Computed properties of AuGaTe2 (I-42d)

This crystal was modelled from AgAlTe2 (I-42d) by replacing Ag by Au, then replacing Al by Ga.

We optimised the atoms and lattice with plane-wave r2SCAN in our DFT code, keeping the symmetry. For comparison we relaxed it with the hybrid HSE06 (VASP), PBEsol (VASP) and PBEsol+SOC (our DFT code).

Computing times, on virtual CPUs of a shared AMD EPYC server
Method | k-points | One run
r2SCAN (our DFT code) | 6×6×6 | 82 s on 1 CPU
r2SCAN (VASP) | 6×6×6 | not given
PBEsol (VASP) | 6×6×6 | not given
PBEsol+SOC (our DFT code) | 6×6×6 | 83 s on 2 CPUs
LAK (VASP) | 6×6×6 | not given
MS1 (VASP) | 6×6×6 | not given
B3LYP (our DFT code) | 3×3×3 | 60 s on 2 CPUs
HSE06 (VASP) | 3×3×3 | not given
One run is the wall time to compute the 8-atom cell from scratch, at fixed geometry with those k-points, plus any analysis of its bands, orbitals and charges, which differs between methods. Semilocal runs correct the energies, forces and stresses of B3LYP (our DFT code) and HSE06 (VASP) for a coarse k-mesh, and a single run's time leaves them out.

The HSE06 k-mesh is coarse, which can put its gap about 0.1 eV off.

The crystal is tetragonal (I-42d). Its primitive cell in extended XYZ format, in Å:
8
Lattice="-3.1301 3.1301 6.1381 3.1301 -3.1301 6.1381 3.1301 3.1301 -6.1381" pbc="T T T"
Ga 3.13 0 3.069
Ga 0 0 6.138
Au 0 3.13 3.069
Au 0 0 0
Te 1.565 1.502 4.604
Te 4.632 1.565 1.535
Te 1.565 1.628 -1.535
Te -1.502 1.565 7.673

Ga has 4 Te at 2.66 Å.

At 0 K, r2SCAN finds no imaginary vibration at the zone centre, though local-orbital rev-vdW-DF2 in the program CP2K finds it unstable, with imaginary vibration at the zone centre (down to 33i cm⁻¹).

Property | r2SCAN | HSE06 | PBEsol | PBEsol+SOC
Band gap (eV) | 0.00 | 0.27 | 0.00 | n/a
Formation energy (eV/atom) | −0.267 | −0.326 | −0.182 | −0.165
Volume per atom (Å³) | 30.07 | 29.94 | 29.49 | 29.44
Bulk modulus (GPa) | n/a | n/a | 55 | 55
Shear modulus (GPa) | n/a | n/a | 21 | 20
Debye temperature from elasticity (K) | n/a | n/a | 181 | 180
Highest TO phonon at Γ (cm⁻¹) | 199 | n/a | 199 | 198

It has no band gap in r2SCAN.